Relaxed structures: Mg2Cd2STe3

In Mg2Cd2STe3, every Cd atom was replaced by Zn or Hg. Each began in the structure of Mg2Cd2STe3, and the atoms and the lattice relaxed within its symmetry.

Mg2Zn2STe3 (Pmm2), held on the lattice of Mg2Cd2STe3, relaxed in r2SCAN (VASP):
{"group": "Pmm2", "cell": {"a": 4.494, "b": 9.001, "c": 6.233}, "sites": [["Mg", "2h", 0.5, 0.2243, 0.5187], ["S", "1c", 0.5, 0, 0.7595], ["Te", "1d", 0.5, 0.5, 0.7589], ["Te", "2g", 0, 0.2402, 0.2338], ["Zn", "1a", 0, 0, 0.9716], ["Zn", "1b", 0, 0.5, 0.0052]]}

Mg2Zn2STe3 (Pmm2), held on the lattice of Mg2Cd2STe3, relaxed in PBEsol (VASP):
{"group": "Pmm2", "cell": {"a": 4.459, "b": 8.965, "c": 6.188}, "sites": [["Mg", "2h", 0.5, 0.224, 0.519], ["S", "1c", 0.5, 0, 0.7634], ["Te", "1d", 0.5, 0.5, 0.7597], ["Te", "2g", 0, 0.2404, 0.2314], ["Zn", "1a", 0, 0, 0.9708], ["Zn", "1b", 0, 0.5, 0.0053]]}
